Computed properties of Bi3SbNb4O16 (P1)

This crystal was derived from BiNbO4 (P-1) by replacing 25% of the Bi by Sb in an ordered pattern. The last r2SCAN run on this cell left a force of 0.11 eV/Å, so it isn't at rest in the electronic state that this run found.

The DFT code relaxed the cell in r2SCAN, with the DFT code's soft PAW datasets, plane waves to 500 eV, Gaussian smearing of 0.02 eV. That geometry also served for the hybrid HSE06.

Computing times, on virtual CPUs of a shared AMD EPYC server
Method | k-points | One run
r2SCAN | 4×3×3 | 2.4 min on 1 CPU
HSE06 | 2×2×2 | 78 s on 1 CPU
One run is the wall time to compute the 24-atom cell from scratch, at fixed geometry with those k-points, plus any analysis of its bands, orbitals and charges, which differs between methods.

Spin-orbit coupling is left out of the properties listed below, though the crystal holds Bi and Sb.

The crystal is triclinic (P1). Its primitive cell in POSCAR format:
Bi3SbNb4O16
1.0
5.5227 -0.2798 0.0872
-0.0112 7.6524 -0.0076
0.0549 1.7279 7.8423
O Nb Sb Bi
16 4 1 3
Direct
0.0394 0.8432 0.6486
0.9669 0.1591 0.3435
0.061 0.4527 0.7172
0.9337 0.554 0.2789
0.0731 0.9002 0.1844
0.9391 0.1042 0.8207
0.2098 0.6758 0.9512
0.7841 0.3314 0.0478
0.347 0.6835 0.4482
0.663 0.3162 0.5465
0.4206 0.4527 0.235
0.5785 0.5501 0.7661
0.4632 0.1637 0.8556
0.548 0.8281 0.1422
0.484 0.1031 0.321
0.5097 0.8966 0.6707
0.2576 0.677 0.1765
0.7419 0.3204 0.8252
0.2762 0.6528 0.679
0.7225 0.3496 0.3167
0.2123 0.1544 0.1497
0.7795 0.8337 0.8674
0.2657 0.1235 0.6314
0.723 0.8739 0.3762

Property | r2SCAN | HSE06
Band gap (eV) | 2.89 | 3.66
Formation energy (eV/atom) | −2.289 | n/a
Volume per atom (Å³) | 13.81 | n/a
Mean static permittivity | 38.0 | n/a

In r2SCAN the gap is direct; the valence edge is mainly O p; the conduction edge is mainly Nb d.

At 0 K, r2SCAN finds no imaginary vibration at the zone centre.